Relaxed structures: Au2Bi2PNCl2

In Au2Bi2PNCl2 at 1.5 GPa, every Au atom was replaced by Cu or Ag. Each began in the structure of Au2Bi2PNCl2, and the atoms and the lattice relaxed at 1.5 GPa within its symmetry.

Cu2Bi2PNCl2 (R3m), at 1.5 GPa, relaxed in rVV10:
{"group": "R3m", "cell": {"a": 3.502, "c": 45.566}, "sites": [["Bi", "3a", 0, 0, 0.0195], ["Bi", "3a", 0, 0, 0.5125], ["Cl", "3a", 0, 0, 0.3033], ["Cl", "3a", 0, 0, 0.7955], ["Cu", "3a", 0, 0, 0.2255], ["Cu", "3a", 0, 0, 0.7437], ["N", "3a", 0, 0, 0.0693], ["P", "3a", 0, 0, 0.5807]]}

Ag2Bi2PNCl2 (R3m), at 1.5 GPa, relaxed in rVV10:
{"group": "R3m", "cell": {"a": 4.003, "c": 42.339}, "sites": [["Ag", "3a", 0, 0, 0.2262], ["Ag", "3a", 0, 0, 0.7379], ["Bi", "3a", 0, 0, 0.0186], ["Bi", "3a", 0, 0, 0.5129], ["Cl", "3a", 0, 0, 0.3081], ["Cl", "3a", 0, 0, 0.7985], ["N", "3a", 0, 0, 0.0685], ["P", "3a", 0, 0, 0.5794]]}
